Relaxed structures: TiNb15

One point defect at a time was put into TiNb15: Nb vacancy (site 2 of 4); Nb vacancy (site 4 of 4). The perfect cell has 32 atoms. Its lattice was held, and the atoms relaxed.

A neutral Nb vacancy (site 2 of 4) in TiNb15 (Pm-3m), 32-atom cell, relaxed in r2SCAN:
{"group": "I4/mmm", "cell": {"a": 9.331, "c": 13.197}, "sites": [["Nb", "2b", 0, 0, 0.5], ["Nb", "4d", 0, 0.5, 0.25], ["Nb", "4e", 0, 0, 0.257], ["Nb", "8f", 0.25, 0.25, 0.25], ["Nb", "8h", 0.2423, 0.2423, 0.5], ["Nb", "16n", 0, 0.2356, 0.1178], ["Nb", "16n", 0, 0.2552, 0.371], ["Ti", "4c", 0, 0.5, 0]]}

A neutral Nb vacancy (site 2 of 4) in TiNb15 (Pm-3m), 32-atom cell, relaxed in PBEsol:
{"group": "I4/mmm", "cell": {"a": 9.243, "c": 13.071}, "sites": [["Nb", "2b", 0, 0, 0.5], ["Nb", "4d", 0, 0.5, 0.25], ["Nb", "4e", 0, 0, 0.2572], ["Nb", "8f", 0.25, 0.25, 0.25], ["Nb", "8h", 0.2431, 0.2431, 0.5], ["Nb", "16n", 0, 0.2365, 0.1184], ["Nb", "16n", 0, 0.2554, 0.3716], ["Ti", "4c", 0, 0.5, 0]]}

A neutral Nb vacancy (site 4 of 4) in TiNb15 (Pm-3m), 32-atom cell, relaxed in r2SCAN:
{"group": "R3m", "cell": {"a": 9.331, "c": 22.857}, "sites": [["Nb", "3a", 0, 0, 0.1224], ["Nb", "3a", 0, 0, 0.2464], ["Nb", "3a", 0, 0, 0.3755], ["Nb", "3a", 0, 0, 0.628], ["Nb", "3a", 0, 0, 0.7588], ["Nb", "9b", 0.0033, 0.5016, 0.8756], ["Nb", "9b", 0.0064, 0.5032, 0.7513], ["Nb", "9b", 0.0082, 0.5041, 0.1228], ["Nb", "9b", 0.0151, 0.5075, 0.5021], ["Nb", "9b", 0.1672, 0.3344, 0.7073], ["Nb", "9b", 0.1706, 0.3412, 0.333], ["Nb", "9b", 0.1722, 0.3443, 0.961], ["Nb", "9b", 0.1731, 0.3463, 0.5809], ["Ti", "3a", 0, 0, 0.5051], ["Ti", "3a", 0, 0, 0.9871]]}

A neutral Nb vacancy (site 4 of 4) in TiNb15 (Pm-3m), 32-atom cell, relaxed in PBEsol:
{"group": "R3m", "cell": {"a": 9.243, "c": 22.64}, "sites": [["Nb", "3a", 0, 0, 0.1227], ["Nb", "3a", 0, 0, 0.2467], ["Nb", "3a", 0, 0, 0.3755], ["Nb", "3a", 0, 0, 0.6274], ["Nb", "3a", 0, 0, 0.758], ["Nb", "9b", 0.0027, 0.5013, 0.8754], ["Nb", "9b", 0.0063, 0.5032, 0.7511], ["Nb", "9b", 0.0076, 0.5038, 0.1231], ["Nb", "9b", 0.0147, 0.5073, 0.502], ["Nb", "9b", 0.1672, 0.3344, 0.7075], ["Nb", "9b", 0.1704, 0.3409, 0.3331], ["Nb", "9b", 0.1718, 0.3437, 0.9607], ["Nb", "9b", 0.1727, 0.3454, 0.5812], ["Ti", "3a", 0, 0, 0.5047], ["Ti", "3a", 0, 0, 0.9877]]}

A neutral Nb vacancy (site 4 of 4) in TiNb15 (Pm-3m), 32-atom cell, relaxed in r2SCAN+D3(BJ)-ATM:
{"group": "R3m", "cell": {"a": 9.299, "c": 22.779}, "sites": [["Nb", "3a", 0, 0, 0.1224], ["Nb", "3a", 0, 0, 0.2464], ["Nb", "3a", 0, 0, 0.3755], ["Nb", "3a", 0, 0, 0.6279], ["Nb", "3a", 0, 0, 0.7591], ["Nb", "9b", 0.0031, 0.5015, 0.8755], ["Nb", "9b", 0.0065, 0.5032, 0.7513], ["Nb", "9b", 0.0083, 0.5042, 0.1228], ["Nb", "9b", 0.0156, 0.5078, 0.5022], ["Nb", "9b", 0.1672, 0.3345, 0.7074], ["Nb", "9b", 0.1706, 0.3413, 0.333], ["Nb", "9b", 0.1721, 0.3442, 0.961], ["Nb", "9b", 0.1734, 0.3469, 0.5809], ["Ti", "3a", 0, 0, 0.505], ["Ti", "3a", 0, 0, 0.9871]]}
